Relaxed structures: LuGa3

In LuGa3, every Lu atom was replaced by Sc or Y. Each began in the structure of LuGa3, and the atoms and the lattice relaxed within its symmetry.

LuGa3 (Pm-3m), relaxed in PBE (VASP):
{"group": "Pm-3m", "cell": {"a": 4.219}, "sites": [["Ga", "3c", 0, 0.5, 0.5], ["Lu", "1a", 0, 0, 0]]}

LuGa3 (Pm-3m), relaxed in LDA (GPAW):
{"group": "Pm-3m", "cell": {"a": 4.086}, "sites": [["Ga", "3c", 0, 0.5, 0.5], ["Lu", "1a", 0, 0, 0]]}

LuGa3 (Pm-3m), relaxed in SCAN (GPAW):
{"group": "Pm-3m", "cell": {"a": 4.141}, "sites": [["Ga", "3c", 0, 0.5, 0.5], ["Lu", "1a", 0, 0, 0]]}

ScGa3 (Pm-3m), relaxed in PBE (VASP):
{"group": "Pm-3m", "cell": {"a": 4.126}, "sites": [["Ga", "3c", 0, 0.5, 0.5], ["Sc", "1a", 0, 0, 0]]}

ScGa3 (Pm-3m), relaxed in SCAN (GPAW):
{"group": "Pm-3m", "cell": {"a": 4.071}, "sites": [["Ga", "3c", 0, 0.5, 0.5], ["Sc", "1a", 0, 0, 0]]}

YGa3 (Pm-3m), relaxed in PBE (VASP):
{"group": "Pm-3m", "cell": {"a": 4.282}, "sites": [["Ga", "3c", 0, 0.5, 0.5], ["Y", "1a", 0, 0, 0]]}

YGa3 (Pm-3m), relaxed in LDA (GPAW):
{"group": "Pm-3m", "cell": {"a": 4.161}, "sites": [["Ga", "3c", 0, 0.5, 0.5], ["Y", "1a", 0, 0, 0]]}

YGa3 (Pm-3m), relaxed in SCAN (GPAW):
{"group": "Pm-3m", "cell": {"a": 4.23}, "sites": [["Ga", "3c", 0, 0.5, 0.5], ["Y", "1a", 0, 0, 0]]}

ScGa3 (Pm-3m), held on the lattice of LuGa3, relaxed in PBE (VASP):
{"group": "Pm-3m", "cell": {"a": 4.219}, "sites": [["Ga", "3c", 0, 0.5, 0.5], ["Sc", "1a", 0, 0, 0]]}

ScGa3 (Pm-3m), held on the lattice of LuGa3, relaxed in SCAN (GPAW):
{"group": "Pm-3m", "cell": {"a": 4.141}, "sites": [["Ga", "3c", 0, 0.5, 0.5], ["Sc", "1a", 0, 0, 0]]}
